Relaxed structures: SrCa2Pt8Pd

One point defect at a time was put into SrCa2Pt8Pd: Pt-on-Ca antisite; Pt vacancy (7-fold site); Pd-on-Pt antisite (7-fold site). The perfect cell has 36 atoms. Its lattice was held, and the atoms relaxed.

SrCa2Pt8Pd (C2/m), relaxed in r2SCAN:
{"group": "C2/m", "cell": {"a": 9.39, "b": 5.421, "c": 9.323, "beta": 109.62}, "sites": [["Ca", "4i", 0.1409, 0, 0.4226], ["Pd", "2d", 0, 0.5, 0.5], ["Pt", "4i", 0.0856, 0.5, 0.2528], ["Pt", "4i", 0.1676, 0.5, 0.0028], ["Pt", "8j", 0.1665, 0.2478, 0.7471], ["Sr", "2a", 0, 0, 0]]}

SrCa2Pt8Pd (C2/m), relaxed in PBEsol:
{"group": "C2/m", "cell": {"a": 9.325, "b": 5.384, "c": 9.266, "beta": 109.6}, "sites": [["Ca", "4i", 0.141, 0, 0.4229], ["Pd", "2d", 0, 0.5, 0.5], ["Pt", "4i", 0.0854, 0.5, 0.2524], ["Pt", "4i", 0.1675, 0.5, 0.0022], ["Pt", "8j", 0.1665, 0.248, 0.7475], ["Sr", "2a", 0, 0, 0]]}

A neutral Pt-on-Ca antisite in SrCa2Pt8Pd (C2/m), 36-atom cell, relaxed in r2SCAN:
36
Lattice="-2.7107 1.565 8.7814 0 -9.3902 0 8.1321 4.6951 0" pbc="T T T"
Pt 5.364 -3.097 0.004
Sr -0.035 0.02 0.175
Pt 1.348 -7.056 2.196
Pt -0.005 -4.664 2.177
Pt 5.423 -4.678 2.198
Pt 6.762 -2.357 2.198
Pt 1.316 -2.313 2.24
Pt 4.065 -2.347 2.205
Pt 2.662 0.017 2.24
Pt 4.036 2.336 2.177
Pt 6.785 2.361 2.196
Ca 2.708 -4.692 3.691
Ca 5.417 0.001 3.691
Pt 0.078 -0.045 4.266
Pd -0.004 -6.252 4.357
Pd 2.719 -1.57 4.386
Pd 5.412 3.129 4.357
Ca 5.538 -3.197 5
Ca 0.001 -3.021 4.997
Ca 2.616 1.51 4.997
Pt -1.353 -5.452 6.548
Pt 1.364 -5.453 6.542
Pt -1.355 -0.791 6.536
Pt 5.404 1.545 6.542
Pt 0.008 1.569 6.536
Pt 4.045 3.898 6.548
Pt 2.742 -3.151 6.564
Pt 1.373 -0.793 6.572
Pt 4.1 -0.799 6.564
Pt -2.694 -4.687 8.738
Pt 2.712 4.677 8.738
Sr 0.006 -3.152 8.771
Pt -2.642 -1.513 8.773
Pt -0.028 0.016 8.751
Sr 2.733 1.571 8.771
Pt -0.011 3.045 8.773

A neutral Pt-on-Ca antisite in SrCa2Pt8Pd (C2/m), 36-atom cell, relaxed in PBEsol:
36
Lattice="-2.692 1.5542 8.7289 0 -9.3252 0 8.0759 4.6626 0" pbc="T T T"
Pt 5.33 -3.078 0.002
Sr -0.034 0.019 0.167
Pt 1.333 -7.015 2.186
Pt -0.005 -4.633 2.163
Pt 5.393 -4.644 2.189
Pt 1.303 -2.29 2.231
Pt 4.033 -2.329 2.19
Pt 6.718 -2.348 2.189
Pt 2.634 0.017 2.231
Pt 4.01 2.321 2.163
Pt 6.742 2.353 2.186
Ca 2.689 -4.66 3.671
Ca 5.38 0.001 3.671
Pt 0.082 -0.047 4.188
Pd -0.004 -6.216 4.333
Pd 5.381 3.111 4.333
Pd 2.695 -1.556 4.363
Ca 5.49 -3.17 4.971
Ca 0.001 -3.011 4.97
Ca 2.608 1.505 4.97
Pt -1.344 -5.42 6.514
Pt 1.355 -5.421 6.511
Pt 2.718 -3.127 6.529
Pt -1.34 -0.783 6.488
Pt 1.358 -0.784 6.523
Pt 4.067 -0.79 6.529
Pt 5.372 1.537 6.511
Pt 0.008 1.552 6.488
Pt 4.021 3.874 6.514
Pt -2.679 -4.657 8.693
Sr 0.005 -3.13 8.721
Pt -2.627 -1.502 8.719
Pt -0.026 0.015 8.702
Sr 2.713 1.56 8.721
Pt -0.012 3.026 8.719
Pt 2.694 4.648 8.693

A neutral Pt vacancy (7-fold site) in SrCa2Pt8Pd (C2/m), 36-atom cell, relaxed in r2SCAN:
35
Lattice="-2.7107 1.565 8.7814 0 -9.3902 0 8.1321 4.6951 0" pbc="T T T"
Sr 2.733 -4.683 0.012
Pt 0.011 -3.184 0.025
Pt 5.473 -3.113 0.025
Sr 0.001 -0.026 0.012
Sr 5.407 0.008 0.014
Pt 1.351 -7.04 2.205
Pt -0.009 -4.694 2.246
Pt 5.423 -4.674 2.232
Pt 1.338 -2.36 2.232
Pt 4.082 -2.343 2.21
Pt 6.772 -2.341 2.246
Pt 2.7 0.023 2.187
Pt 4.041 2.345 2.187
Pt 6.78 2.331 2.21
Ca 2.722 -4.679 3.719
Ca -0.008 -0.017 3.719
Ca 5.39 0.018 3.686
Pd 0.023 -6.273 4.442
Pd 2.717 -1.545 4.386
Pd 5.407 3.114 4.386
Ca -0.018 -3.179 5.1
Ca 5.455 -3.09 5.1
Ca 2.714 1.563 5.061
Pt 1.377 -5.512 6.591
Pt 2.709 -3.14 6.551
Pt -1.348 -0.776 6.551
Pt 1.325 -0.815 6.563
Pt 4.086 -0.738 6.558
Pt 5.393 1.525 6.558
Pt 0.041 1.563 6.591
Pt 4.079 3.955 6.563
Pt -0.101 -6.202 8.738
Pt -2.667 -4.72 8.691
Pt 2.721 -4.675 8.757
Pt -0.012 -0.019 8.757

A neutral Pt vacancy (7-fold site) in SrCa2Pt8Pd (C2/m), 36-atom cell, relaxed in PBEsol:
35
Lattice="-2.692 1.5542 8.7289 0 -9.3252 0 8.0759 4.6626 0" pbc="T T T"
Sr 2.712 -4.647 0.016
Pt 0.012 -3.15 0.02
Pt 5.426 -3.098 0.02
Sr -0.003 -0.025 0.016
Sr 5.374 0.006 0.013
Pt 1.345 -6.993 2.192
Pt -0.007 -4.662 2.221
Pt 5.386 -4.643 2.217
Pt 1.33 -2.343 2.217
Pt 4.054 -2.326 2.195
Pt 6.726 -2.325 2.221
Pt 2.684 0.021 2.172
Pt 4.016 2.328 2.172
Pt 6.733 2.315 2.195
Ca 2.702 -4.648 3.699
Ca -0.007 -0.016 3.699
Ca 5.356 0.016 3.669
Pd 0.025 -6.231 4.408
Pd 2.7 -1.534 4.36
Pd 5.371 3.092 4.36
Ca 2.696 1.552 5.028
Ca -0.016 -3.154 5.067
Ca 5.415 -3.072 5.067
Pt 1.363 -5.472 6.549
Pt 2.692 -3.117 6.516
Pt -1.338 -0.772 6.516
Pt 1.32 -0.802 6.528
Pt 4.054 -0.733 6.527
Pt 5.354 1.518 6.527
Pt 0.036 1.556 6.549
Pt 4.046 3.921 6.528
Pt -2.639 -4.693 8.648
Pt -0.095 -6.162 8.684
Pt 2.695 -4.645 8.709
Pt -0.014 -0.011 8.709

A neutral Pd-on-Pt antisite (7-fold site) in SrCa2Pt8Pd (C2/m), 36-atom cell, relaxed in r2SCAN:
36
Lattice="-2.7107 1.565 8.7814 0 -9.3902 0 8.1321 4.6951 0" pbc="T T T"
Sr 0.004 -9.385 0.003
Sr 2.708 -4.701 0.003
Pt 0.002 -3.132 0.027
Pt 5.424 -3.131 0.027
Sr 5.418 0.002 0.003
Pt 2.718 1.561 0.016
Pt 1.365 -7.048 2.203
Pt -0.001 -4.682 2.228
Pt 5.421 -4.68 2.226
Pt 1.342 -2.355 2.226
Pt 4.077 -2.352 2.22
Pt 6.765 -2.353 2.228
Pt 2.709 0.014 2.219
Pt 4.054 2.342 2.219
Pt 6.786 2.34 2.22
Ca 2.711 -4.694 3.711
Ca -0.001 -0.001 3.711
Ca 5.415 0.003 3.705
Pd 0.016 -6.269 4.394
Pd 2.71 -1.564 4.391
Pd 5.42 3.13 4.391
Ca 0.001 -3.13 5.071
Ca 5.422 -3.131 5.071
Ca 2.714 1.563 5.064
Pd -1.364 -5.472 6.558
Pt 1.379 -5.486 6.562
Pt 2.71 -3.143 6.56
Pt -1.345 -0.775 6.56
Pt 1.337 -0.79 6.562
Pt 4.069 -0.762 6.561
Pt 0.019 1.548 6.562
Pt 5.406 1.552 6.561
Pt 4.063 3.933 6.562
Pt 2.716 -4.688 8.759
Pt -0.003 -0.008 8.759
Pt 5.399 0.013 8.751

A neutral Pd-on-Pt antisite (7-fold site) in SrCa2Pt8Pd (C2/m), 36-atom cell, relaxed in PBEsol:
36
Lattice="-2.692 1.5542 8.7289 0 -9.3252 0 8.0759 4.6626 0" pbc="T T T"
Sr 0.003 -9.321 0.002
Sr 2.689 -4.667 0.002
Pt 0.004 -3.109 0.021
Pt 5.386 -3.112 0.021
Sr 5.383 0.001 0.003
Pt 2.7 1.55 0.012
Pt 1.355 -6.999 2.188
Pt -0.001 -4.651 2.209
Pt 5.383 -4.648 2.21
Pt 1.333 -2.338 2.21
Pt 4.049 -2.335 2.203
Pt 6.719 -2.336 2.209
Pt 2.691 0.013 2.203
Pt 4.026 2.325 2.203
Pt 6.739 2.324 2.203
Ca 2.692 -4.662 3.691
Ca 0 -0.001 3.691
Ca 5.379 0.003 3.687
Pd 0.016 -6.226 4.366
Pd 2.691 -1.553 4.365
Pd 5.382 3.108 4.365
Ca 0 -3.109 5.038
Ca 5.385 -3.109 5.038
Ca 2.695 1.553 5.032
Pd -1.355 -5.434 6.521
Pt 1.366 -5.447 6.525
Pt 2.691 -3.12 6.524
Pt -1.336 -0.77 6.524
Pt 1.329 -0.781 6.527
Pt 4.041 -0.758 6.526
Pt 0.016 1.54 6.525
Pt 5.368 1.542 6.526
Pt 4.033 3.902 6.527
Pt 2.693 -4.657 8.711
Pt -0.004 -0.004 8.711
Pt 5.368 0.009 8.704
